Relaxed structures from a DFT study of Ta on In's site in InP (F-43m); neutral

They can include metastable forms, forms that only their symmetry keeps from distorting, and reference structures, such as a clean host or a free molecule. Many lattices were held, and may come from another functional.

A supercell with the defect (31 In, 32 P and 1 Ta atoms, net moment 2 μB), relaxed in r2SCAN:
64
Lattice="0 11.8937 0 -11.8937 0 0 0 0 11.8937" pbc="T T T"
Ta 0 0 0
In -8.933 2.96 0.001
In -2.961 2.96 -0.001
In -5.947 5.946 0
In 0 5.945 0
In -8.933 8.932 -0.001
In -2.96 8.932 0.001
In -5.947 11.892 0
P -10.478 1.416 1.416
P -1.416 10.477 1.416
P -4.46 1.484 1.486
P -7.44 4.453 1.485
P -1.486 4.459 1.486
P -10.408 7.432 1.486
P -4.454 7.439 1.485
P -7.434 10.406 1.486
In -8.933 0 2.961
In -5.945 2.97 2.972
In 0.001 2.96 2.961
In -8.922 5.947 2.972
In -2.972 5.945 2.972
In -5.948 8.92 2.972
In -0.001 8.932 2.96
In -2.961 11.892 2.961
P -7.44 1.484 4.454
P -1.486 1.484 4.46
P -10.408 4.453 4.454
P -4.46 4.459 4.46
P -7.433 7.432 4.46
P -1.485 7.439 4.454
P -10.407 10.407 4.46
P -4.454 10.407 4.454
In -8.922 2.97 5.948
In -2.972 2.97 5.945
In -5.947 5.945 5.947
In 0 5.946 5.947
In -8.922 8.921 5.945
In -2.972 8.92 5.949
In -5.947 11.892 5.947
In 0 11.892 5.947
P -10.408 1.484 7.434
P -4.454 1.484 7.44
P -7.434 4.458 7.434
P -1.485 4.453 7.44
P -10.408 7.439 7.44
P -4.46 7.432 7.434
P -7.44 10.407 7.44
P -1.486 10.406 7.434
In -2.961 0 8.933
In -5.948 2.97 8.922
In -0.001 2.96 8.933
In -8.922 5.945 8.922
In -2.972 5.947 8.922
In -5.945 8.921 8.922
In 0.001 8.932 8.933
In -8.933 11.892 8.933
P -7.433 1.484 10.408
P -10.407 4.459 10.408
P -4.454 4.453 10.409
P -7.44 7.439 10.409
P -1.486 7.432 10.408
P -4.46 10.407 10.408
P -1.416 1.416 10.477
P -10.478 10.477 10.478

A supercell with the defect (107 In, 108 P and 1 Ta atoms, net moment 2 μB), relaxed in r2SCAN:
216
Lattice="0 17.8406 0 -17.8406 0 0 0 0 17.8406" pbc="T T T"
In -11.894 0 0.001
In -5.946 0 0
Ta 0.002 0.002 -0.001
In -14.882 2.959 0.001
In -8.92 2.973 0
In -2.958 2.958 -0.001
In -11.9 5.941 -0.001
In -5.941 5.941 0
In 0 5.946 0
In -14.868 8.921 0
In -8.92 8.921 0
In -2.973 8.92 0
In -11.9 11.9 0
In -5.94 11.9 -0.001
In 0 11.894 0
In -14.882 14.882 0
In -8.92 14.867 0
In -2.958 14.882 0
P -16.425 1.415 1.415
P -1.414 16.427 1.414
P -10.407 1.487 1.486
P -4.46 1.486 1.486
P -13.391 4.45 1.485
P -7.433 4.459 1.487
P -1.486 4.46 1.486
P -16.355 7.434 1.486
P -10.41 7.431 1.484
P -4.459 7.433 1.487
P -13.381 10.408 1.487
P -7.43 10.41 1.484
P -1.487 10.407 1.486
P -16.354 13.38 1.486
P -10.408 13.381 1.487
P -4.45 13.392 1.485
P -13.38 16.354 1.486
P -7.434 16.355 1.486
In -14.882 0 2.959
In -8.921 0 2.973
In -2.958 0 2.958
In -11.896 2.972 2.972
In -5.945 2.972 2.972
In 0 2.958 2.958
In -14.87 5.946 2.971
In -8.921 5.946 2.972
In -2.972 5.944 2.972
In -11.894 8.92 2.972
In -5.946 8.921 2.972
In 0 8.92 2.973
In -14.868 11.895 2.973
In -8.92 11.894 2.972
In -2.972 11.896 2.972
In -11.896 14.868 2.973
In -5.946 14.869 2.971
In 0 14.882 2.958
P -13.391 1.485 4.45
P -16.356 4.45 4.449
P -1.485 13.391 4.449
P -4.45 16.356 4.449
P -7.433 1.487 4.459
P -1.486 1.486 4.46
P -10.408 4.459 4.459
P -4.46 4.46 4.46
P -13.382 7.432 4.459
P -7.434 7.434 4.459
P -1.487 7.433 4.459
P -16.354 10.408 4.459
P -10.407 10.407 4.459
P -4.459 10.409 4.459
P -13.381 13.38 4.46
P -7.432 13.382 4.458
P -16.354 16.354 4.46
P -10.408 16.354 4.459
In -11.9 0 5.941
In -5.941 0.001 5.94
In 0 0 5.946
In -14.869 2.972 5.945
In -8.92 2.972 5.946
In -2.973 2.973 5.945
In -11.895 5.946 5.946
In -5.947 5.946 5.946
In -0.001 5.941 5.941
In -14.868 8.92 5.946
In -8.92 8.92 5.947
In -2.972 8.921 5.946
In -11.894 11.894 5.947
In -5.946 11.895 5.946
In 0.001 11.9 5.94
In -14.868 14.868 5.945
In -8.92 14.868 5.947
In -2.972 14.869 5.945
P -16.354 1.487 7.434
P -10.41 1.485 7.43
P -4.459 1.487 7.433
P -13.382 4.459 7.432
P -7.434 4.459 7.434
P -1.487 4.459 7.433
P -16.356 7.43 7.43
P -10.407 7.433 7.433
P -4.459 7.434 7.434
P -13.381 10.407 7.434
P -7.433 10.408 7.433
P -1.485 10.41 7.43
P -16.354 13.381 7.433
P -10.407 13.381 7.434
P -4.459 13.382 7.432
P -13.381 16.354 7.433
P -7.43 16.356 7.431
P -1.487 16.354 7.434
In -14.867 0 8.92
In -8.92 0.001 8.92
In -2.973 0 8.92
In -11.894 2.972 8.92
In -5.946 2.972 8.921
In 0 2.973 8.92
In -14.868 5.946 8.92
In -8.92 5.946 8.92
In -2.972 5.946 8.921
In -11.894 8.92 8.921
In -5.947 8.92 8.92
In 0 8.921 8.92
In -14.868 11.894 8.921
In -8.92 11.894 8.92
In -2.972 11.894 8.92
In -11.894 14.868 8.921
In -5.946 14.868 8.92
In 0 14.867 8.92
P -13.382 1.487 10.408
P -7.43 1.485 10.41
P -1.486 1.486 10.406
P -16.354 4.459 10.408
P -10.407 4.459 10.407
P -4.459 4.459 10.409
P -13.381 7.433 10.407
P -7.433 7.433 10.407
P -1.485 7.431 10.41
P -16.356 10.41 10.41
P -10.407 10.407 10.408
P -4.459 10.407 10.407
P -13.382 13.382 10.408
P -7.434 13.381 10.407
P -1.487 13.381 10.408
P -16.354 16.354 10.406
P -10.41 16.356 10.41
P -4.459 16.354 10.408
In -11.9 0.001 11.9
In -5.941 -0.001 11.9
In 0 0 11.894
In -14.869 2.972 11.896
In -8.92 2.972 11.895
In -2.971 2.971 11.895
In -11.894 5.946 11.895
In -5.946 5.946 11.895
In 0.001 5.941 11.9
In -14.868 8.92 11.894
In -8.921 8.92 11.894
In -2.972 8.92 11.894
In -11.895 11.894 11.895
In -5.947 11.894 11.894
In -0.001 11.9 11.9
In -14.87 14.869 11.895
In -8.921 14.868 11.894
In -2.972 14.868 11.896
P -16.355 1.486 13.381
P -10.408 1.487 13.382
P -4.45 1.485 13.391
P -13.381 4.459 13.381
P -7.432 4.459 13.382
P -1.485 4.45 13.391
P -16.354 7.433 13.382
P -10.407 7.433 13.381
P -4.459 7.432 13.382
P -13.382 10.408 13.382
P -7.434 10.407 13.381
P -1.487 10.408 13.381
P -16.356 13.391 13.391
P -10.409 13.382 13.382
P -4.46 13.381 13.381
P -13.391 16.355 13.391
P -7.433 16.354 13.381
P -1.486 16.355 13.381
In -14.882 -0.001 14.882
In -8.92 0 14.867
In -2.958 0.001 14.883
In -11.896 2.972 14.869
In -5.945 2.972 14.869
In -0.001 2.959 14.882
In -14.869 5.944 14.869
In -8.92 5.946 14.868
In -2.971 5.945 14.87
In -11.894 8.92 14.868
In -5.946 8.92 14.868
In 0 8.921 14.867
In -14.869 11.896 14.869
In -8.921 11.894 14.868
In -2.973 11.896 14.868
In -11.895 14.869 14.87
In -5.945 14.868 14.868
In 0 14.882 14.883
P -1.415 1.415 16.425
P -13.381 1.485 16.355
P -7.434 1.487 16.354
P -4.45 4.45 16.356
P -16.355 4.46 16.355
P -10.408 4.459 16.354
P -13.382 7.433 16.354
P -7.43 7.43 16.356
P -1.486 7.434 16.354
P -16.354 10.407 16.354
P -10.41 10.41 16.356
P -4.459 10.408 16.354
P -13.391 13.391 16.356
P -7.433 13.381 16.354
P -1.486 13.38 16.355
P -16.425 16.426 16.426
P -10.406 16.355 16.354
P -4.46 16.355 16.354

A supercell with the defect (31 In, 32 P and 1 Ta atoms, net moment 2 μB), relaxed in HSE06 with r2SCAN's correction to the forces for the k-mesh:
64
Lattice="0 11.8446 0 -11.8446 0 0 0 0 11.8446" pbc="T T T"
Ta -0.002 -0.001 0.002
In -8.895 2.95 0.001
In -2.952 2.95 0.002
In -5.923 5.922 0
In -0.001 5.921 0.001
In -8.895 8.893 0.001
In -2.951 8.893 0.001
In -5.923 11.843 0.001
P -10.425 1.421 1.419
P -1.419 10.426 1.419
P -4.441 1.48 1.479
P -7.407 4.437 1.477
P -1.479 4.443 1.479
P -10.364 7.403 1.479
P -4.435 7.41 1.478
P -7.402 10.365 1.479
In -8.896 -0.001 2.951
In -2.952 -0.001 2.952
In -0.002 2.95 2.953
In -5.922 2.959 2.96
In -8.885 5.922 2.96
In -2.961 5.921 2.961
In -5.924 8.884 2.961
In -0.001 8.893 2.951
P -7.408 1.48 4.434
P -1.479 1.48 4.442
P -10.364 4.437 4.435
P -4.441 4.442 4.441
P -7.402 7.403 4.441
P -1.478 7.41 4.435
P -10.364 10.365 4.441
P -4.436 10.366 4.436
In -5.923 0 5.923
In -8.886 2.958 5.924
In -2.96 2.96 5.923
In -5.923 5.921 5.923
In 0 5.922 5.923
In -8.885 8.885 5.922
In -2.96 8.884 5.924
In -0.001 11.843 5.924
P -10.364 1.481 7.402
P -4.435 1.481 7.408
P -7.402 4.442 7.402
P -1.477 4.437 7.407
P -10.364 7.41 7.408
P -4.441 7.403 7.402
P -7.408 10.368 7.407
P -1.479 10.365 7.402
In -8.895 -0.001 8.895
In -2.952 -0.001 8.895
In -0.001 2.95 8.895
In -5.924 2.959 8.886
In -8.885 5.921 8.885
In -2.96 5.922 8.885
In -5.922 8.885 8.885
In -0.001 8.893 8.896
P -1.419 1.421 10.424
P -7.402 1.48 10.364
P -10.363 4.443 10.363
P -4.435 4.437 10.364
P -7.408 7.41 10.364
P -1.479 7.403 10.364
P -10.425 10.426 10.424
P -4.441 10.365 10.364

A supercell with the defect (31 In, 32 P and 1 Ta atoms, net moment 2 μB), relaxed in PBEsol with r2SCAN's correction to the forces for the k-mesh:
64
Lattice="0 11.8636 0 -11.8636 0 0 0 0 11.8636" pbc="T T T"
In -5.932 0 0
In -8.913 2.95 0.001
In -2.95 2.95 0
In -5.933 5.931 0
In 0 5.931 0
In -8.914 8.914 0
Ta -0.005 11.859 0.005
P -10.464 1.401 1.397
P -1.404 10.46 1.404
P -4.448 1.484 1.481
P -7.421 4.442 1.48
P -1.48 4.451 1.48
P -10.38 7.415 1.481
P -4.441 7.423 1.481
P -7.413 10.383 1.48
In -8.914 0 2.949
In -2.955 0.002 2.955
In -5.932 2.963 2.966
In -0.001 2.951 2.951
In -8.9 5.931 2.966
In -2.965 5.929 2.965
In -11.862 8.909 2.955
In -5.935 8.898 2.965
P -7.422 1.481 4.44
P -1.481 1.484 4.448
P -10.382 4.442 4.44
P -4.448 4.449 4.448
P -7.414 7.416 4.448
P -1.481 7.423 4.441
P -10.38 10.383 4.448
P -4.441 10.383 4.441
In -5.933 0 5.933
In 0 0 5.932
In -8.899 2.964 5.934
In -2.966 2.963 5.932
In -5.932 5.931 5.932
In 0 5.931 5.933
In -8.9 8.898 5.932
In -2.965 8.898 5.935
P -10.38 1.483 7.414
P -4.44 1.481 7.422
P -1.48 4.442 7.421
P -7.413 4.45 7.413
P -10.383 7.424 7.422
P -4.448 7.415 7.414
P -7.421 10.383 7.421
P -1.48 10.383 7.413
In -2.95 0 8.914
In -5.934 2.964 8.9
In -0.001 2.951 8.913
In -8.899 5.93 8.899
In -2.966 5.931 8.9
In -5.932 8.898 8.9
In 0 8.914 8.914
In -8.913 11.862 8.913
P -7.414 1.483 10.38
P -4.44 4.442 10.382
P -10.38 4.45 10.38
P -7.422 7.424 10.382
P -1.481 7.415 10.379
P -4.448 10.383 10.379
P -1.397 1.401 10.463
P -10.464 10.467 10.464
In -2.955 8.909 11.862
